Relaxed structures: CaLaZnNbO6

In CaLaZnNbO6, every Nb atom was replaced by Sb or Ta. Each began in the structure of CaLaZnNbO6, and the atoms and the lattice relaxed within its symmetry.

CaLaZnNbO6 (P1), relaxed in HISS+SOC (our DFT code):
10
Lattice="5.594 -0.0207 -0.0456 -2.7893 4.8412 0.0358 -2.8008 -1.5935 4.5716" pbc="T T T"
Ca 2.75 4.716 0.01
O 1.044 1.953 0.082
O -1.661 2.642 0.311
Nb 0.018 3.207 1.161
O 1.673 3.825 2.019
O 1.735 -0.389 2.235
La -2.742 1.677 2.316
O -0.285 1.843 2.544
Zn 0.012 -0.002 3.431
O -2.485 3.017 4.391

CaLaZnSbO6 (Cm), relaxed in r2SCAN (our DFT code):
{"group": "Cm", "cell": {"a": 9.729, "b": 5.579, "c": 5.608, "beta": 125.12}, "sites": [["Ca", "2a", 0.0048, 0, 0.9809], ["La", "2a", 0.0046, 0.5, 0.5118], ["O", "2a", 0.0155, 0, 0.4094], ["O", "2a", 0.495, 0, 0.083], ["O", "4b", 0.2006, 0.2434, 0.9414], ["O", "4b", 0.3094, 0.2492, 0.5658], ["Sb", "2a", 0.2541, 0, 0.7492], ["Zn", "2a", 0.256, 0.5, 0.2511]]}

CaLaZnSbO6 (Cm), relaxed in HISS+SOC (our DFT code):
{"group": "Cm", "cell": {"a": 9.683, "b": 5.549, "c": 5.576, "beta": 125.02}, "sites": [["Ca", "2a", 0.0045, 0, 0.9808], ["La", "2a", 0.0049, 0.5, 0.5127], ["O", "2a", 0.0175, 0, 0.413], ["O", "2a", 0.4929, 0, 0.0808], ["O", "4b", 0.2012, 0.2427, 0.9398], ["O", "4b", 0.3089, 0.2472, 0.5662], ["Sb", "2a", 0.2542, 0, 0.7495], ["Zn", "2a", 0.2558, 0.5, 0.2511]]}

CaLaZnSbO6 (Cm), relaxed in HSE06 (VASP):
{"group": "Cm", "cell": {"a": 9.756, "b": 5.584, "c": 5.604, "beta": 124.94}, "sites": [["Ca", "2a", 0.0046, 0, 0.9798], ["La", "2a", 0.0047, 0.5, 0.5147], ["O", "2a", 0.0175, 0, 0.41], ["O", "2a", 0.4927, 0, 0.085], ["O", "4b", 0.1988, 0.244, 0.9374], ["O", "4b", 0.3115, 0.2472, 0.5674], ["Sb", "2a", 0.2541, 0, 0.7493], ["Zn", "2a", 0.2561, 0.5, 0.2515]]}

CaLaZnTaO6 (Cm), relaxed in r2SCAN (our DFT code):
{"group": "Cm", "cell": {"a": 9.727, "b": 5.586, "c": 5.603, "beta": 125.05}, "sites": [["Ca", "2a", 0.4947, 0.5, 0.9773], ["La", "2a", 0.497, 0, 0.5133], ["O", "2a", 0.0052, 0.5, 0.1051], ["O", "2a", 0.4832, 0.5, 0.3822], ["O", "4b", 0.1892, 0.2518, 0.9531], ["O", "4b", 0.2995, 0.2567, 0.5484], ["Ta", "2a", 0.2469, 0.5, 0.2497], ["Zn", "2a", 0.2455, 0, 0.7491]]}

CaLaZnTaO6 (Cm), relaxed in HISS+SOC (our DFT code):
{"group": "Cm", "cell": {"a": 9.709, "b": 5.566, "c": 5.581, "beta": 125.0}, "sites": [["Ca", "2a", 0.495, 0.5, 0.9778], ["La", "2a", 0.4966, 0, 0.5139], ["O", "2a", 0.0066, 0.5, 0.1066], ["O", "2a", 0.482, 0.5, 0.3822], ["O", "4b", 0.1894, 0.2531, 0.9534], ["O", "4b", 0.2994, 0.2567, 0.5469], ["Ta", "2a", 0.2466, 0.5, 0.2496], ["Zn", "2a", 0.2455, 0, 0.7492]]}

CaLaZnTaO6 (Cm), relaxed in HSE06 (VASP):
{"group": "Cm", "cell": {"a": 9.758, "b": 5.593, "c": 5.6, "beta": 124.95}, "sites": [["Ca", "2a", 0.4951, 0.5, 0.9772], ["La", "2a", 0.4968, 0, 0.5158], ["O", "2a", 0.0071, 0.5, 0.1107], ["O", "2a", 0.4813, 0.5, 0.3797], ["O", "4b", 0.1876, 0.2538, 0.9509], ["O", "4b", 0.3008, 0.2561, 0.5474], ["Ta", "2a", 0.2469, 0.5, 0.2498], ["Zn", "2a", 0.2458, 0, 0.7499]]}
